Relaxed structures: YTe3

Sheets with different numbers of (010) layers were taken from layered YTe3, stacked as in the bulk. Each sheet stands free in vacuum, and its atoms and in-plane lattice relaxed.

A sheet of YTe3 (Cmcm), 1 layer, relaxed in PBE+D3(BJ) (GPAW):
8
Lattice="4.2897 0 0 0 4.2897 0 0 0 22.0364" pbc="T T F"
Te 2.145 1.072 6.499
Te 0 3.217 6.499
Y 0 1.072 8.979
Te 2.145 3.217 9.899
Te 0 1.072 12.138
Y 2.145 3.217 13.058
Te 2.145 1.072 15.538
Te 0 3.217 15.538

A sheet of YTe3 (Cmcm), 2 layers, relaxed in PBE+D3(BJ) (GPAW):
16
Lattice="4.2807 0 0 0 4.2878 0 0 0 34.6326" pbc="T T F"
Te 2.14 1.072 6.502
Te 0 3.216 6.504
Y 0 1.072 8.983
Te 2.14 3.216 9.904
Te 0 1.072 12.14
Y 2.14 3.216 13.066
Te 2.14 1.072 15.536
Te 0 3.216 15.54
Te 0 1.072 19.092
Te 2.14 3.216 19.096
Y 2.14 1.072 21.566
Te 0 3.216 22.492
Te 2.14 1.072 24.728
Y 0 3.216 25.649
Te 0 1.072 28.129
Te 2.14 3.216 28.131
